Relaxed structures: YTaGe

In YTaGe, one Ta atom in 10 was replaced by Nb or Hf. All runs used one cell of 30 atoms, in which the atoms and the lattice relaxed.

YTaGe (I4/mmm), relaxed in HSE06:
{"group": "I4/mmm", "cell": {"a": 4.013, "c": 15.733}, "sites": [["Ge", "4e", 0, 0, 0.3766], ["Ta", "4c", 0, 0.5, 0], ["Y", "4e", 0, 0, 0.1736]]}

YTaGe (I4/mmm), relaxed in HISS:
{"group": "I4/mmm", "cell": {"a": 4.01, "c": 15.703}, "sites": [["Ge", "4e", 0, 0, 0.3772], ["Ta", "4c", 0, 0.5, 0], ["Y", "4e", 0, 0, 0.1733]]}

Nb substituting for Ta in YTaGe (I4/mmm), 1 in 10, relaxed in r2SCAN:
{"group": "C2/m", "cell": {"a": 12.643, "b": 15.735, "c": 8.949, "beta": 134.64}, "sites": [["Ge", "4h", 0, 0.3762, 0.5], ["Ge", "8j", 0.1002, 0.124, 0.8999], ["Ge", "8j", 0.2009, 0.3755, 0.3016], ["Nb", "2b", 0, 0.5, 0], ["Ta", "2a", 0, 0, 0], ["Ta", "4i", 0.1, 0, 0.3998], ["Ta", "4i", 0.1009, 0.5, 0.4011], ["Ta", "4i", 0.1995, 0, 0.7986], ["Ta", "4i", 0.1997, 0.5, 0.8013], ["Y", "4h", 0, 0.1742, 0.5], ["Y", "8j", 0.0998, 0.3263, 0.9002], ["Y", "8j", 0.1997, 0.1739, 0.299]]}

Nb substituting for Ta in YTaGe (I4/mmm), 1 in 10, relaxed in PBEsol:
{"group": "C2/m", "cell": {"a": 12.507, "b": 15.583, "c": 8.852, "beta": 134.63}, "sites": [["Ge", "4g", 0, 0.1248, 0], ["Ge", "8j", 0.1002, 0.3751, 0.3999], ["Ge", "8j", 0.2006, 0.1254, 0.801], ["Nb", "2c", 0, 0, 0.5], ["Ta", "2d", 0, 0.5, 0.5], ["Ta", "4i", 0.1002, 0.5, 0.9002], ["Ta", "4i", 0.1005, 0, 0.9002], ["Ta", "4i", 0.1998, 0, 0.3008], ["Ta", "4i", 0.2, 0.5, 0.2993], ["Y", "4g", 0, 0.3247, 0], ["Y", "8j", 0.0999, 0.175, 0.4001], ["Y", "8j", 0.1997, 0.325, 0.7993]]}

Nb substituting for Ta in YTaGe (I4/mmm), 1 in 10, relaxed in HSE06:
{"group": "C2/m", "cell": {"a": 12.625, "b": 15.736, "c": 8.941, "beta": 134.51}, "sites": [["Ge", "4h", 0, 0.3768, 0.5], ["Ge", "8j", 0.1002, 0.1233, 0.8999], ["Ge", "8j", 0.2007, 0.3762, 0.3012], ["Nb", "2b", 0, 0.5, 0], ["Ta", "2a", 0, 0, 0], ["Ta", "4i", 0.0998, 0, 0.3999], ["Ta", "4i", 0.1008, 0.5, 0.4007], ["Ta", "4i", 0.1996, 0.5, 0.8011], ["Ta", "4i", 0.2, 0, 0.7993], ["Y", "4h", 0, 0.1738, 0.5], ["Y", "8j", 0.0997, 0.3266, 0.9], ["Y", "8j", 0.1997, 0.1736, 0.2991]]}

Nb substituting for Ta in YTaGe (I4/mmm), 1 in 10, relaxed in HISS:
{"group": "C2/m", "cell": {"a": 12.641, "b": 15.708, "c": 8.946, "beta": 134.71}, "sites": [["Ge", "4h", 0, 0.3775, 0.5], ["Ge", "8j", 0.1002, 0.1227, 0.8999], ["Ge", "8j", 0.2008, 0.3768, 0.3013], ["Nb", "2b", 0, 0.5, 0], ["Ta", "2a", 0, 0, 0], ["Ta", "4i", 0.0999, 0, 0.4001], ["Ta", "4i", 0.1008, 0.5, 0.4008], ["Ta", "4i", 0.1996, 0.5, 0.8011], ["Ta", "4i", 0.2, 0, 0.7995], ["Y", "4h", 0, 0.1735, 0.5], ["Y", "8j", 0.0997, 0.3268, 0.9], ["Y", "8j", 0.1997, 0.1733, 0.2991]]}

Hf substituting for Ta in YTaGe (I4/mmm), 1 in 10, relaxed in r2SCAN:
{"group": "C2/m", "cell": {"a": 12.714, "b": 15.726, "c": 8.996, "beta": 134.83}, "sites": [["Ge", "4h", 0, 0.3746, 0.5], ["Ge", "8j", 0.0977, 0.1249, 0.8979], ["Ge", "8j", 0.202, 0.3761, 0.3049], ["Hf", "2b", 0, 0.5, 0], ["Ta", "2a", 0, 0, 0], ["Ta", "4i", 0.1016, 0.5, 0.4129], ["Ta", "4i", 0.1023, 0, 0.3976], ["Ta", "4i", 0.1878, 0, 0.7862], ["Ta", "4i", 0.2016, 0.5, 0.8069], ["Y", "4h", 0, 0.1746, 0.5], ["Y", "8j", 0.102, 0.3268, 0.9023], ["Y", "8j", 0.2006, 0.1746, 0.2981]]}

Hf substituting for Ta in YTaGe (I4/mmm), 1 in 10, relaxed in PBEsol:
{"group": "C2/m", "cell": {"a": 12.532, "b": 15.588, "c": 8.874, "beta": 134.49}, "sites": [["Ge", "4h", 0, 0.3738, 0.5], ["Ge", "8j", 0.0983, 0.1257, 0.8983], ["Ge", "8j", 0.2021, 0.3752, 0.305], ["Hf", "2b", 0, 0.5, 0], ["Ta", "2a", 0, 0, 0], ["Ta", "4i", 0.1021, 0, 0.3982], ["Ta", "4i", 0.1024, 0.5, 0.4127], ["Ta", "4i", 0.1894, 0, 0.7879], ["Ta", "4i", 0.2009, 0.5, 0.8064], ["Y", "4h", 0, 0.1756, 0.5], ["Y", "8j", 0.1013, 0.3256, 0.9019], ["Y", "8j", 0.2002, 0.1756, 0.2979]]}

Hf substituting for Ta in YTaGe (I4/mmm), 1 in 10, relaxed in HSE06:
{"group": "C2/m", "cell": {"a": 12.733, "b": 15.731, "c": 9.006, "beta": 134.94}, "sites": [["Ge", "4h", 0, 0.3754, 0.5], ["Ge", "8j", 0.0975, 0.1242, 0.8978], ["Ge", "8j", 0.2023, 0.3766, 0.3053], ["Hf", "2b", 0, 0.5, 0], ["Ta", "2a", 0, 0, 0], ["Ta", "4i", 0.1015, 0.5, 0.4126], ["Ta", "4i", 0.1023, 0, 0.3971], ["Ta", "4i", 0.1869, 0, 0.7848], ["Ta", "4i", 0.2016, 0.5, 0.8066], ["Y", "4h", 0, 0.1744, 0.5], ["Y", "8j", 0.1022, 0.327, 0.9025], ["Y", "8j", 0.2009, 0.1744, 0.2983]]}

Hf substituting for Ta in YTaGe (I4/mmm), 1 in 10, relaxed in HISS:
{"group": "C2/m", "cell": {"a": 12.719, "b": 15.695, "c": 8.995, "beta": 134.87}, "sites": [["Ge", "4g", 0, 0.124, 0], ["Ge", "8j", 0.1029, 0.3771, 0.4005], ["Ge", "8j", 0.1997, 0.1237, 0.7974], ["Hf", "2d", 0, 0.5, 0.5], ["Ta", "2c", 0, 0, 0.5], ["Ta", "4i", 0.0979, 0.5, 0.9106], ["Ta", "4i", 0.1047, 0, 0.9033], ["Ta", "4i", 0.1892, 0, 0.2909], ["Ta", "4i", 0.2049, 0.5, 0.3065], ["Y", "4g", 0, 0.3258, 0], ["Y", "8j", 0.0976, 0.1741, 0.3969], ["Y", "8j", 0.1998, 0.3274, 0.802]]}
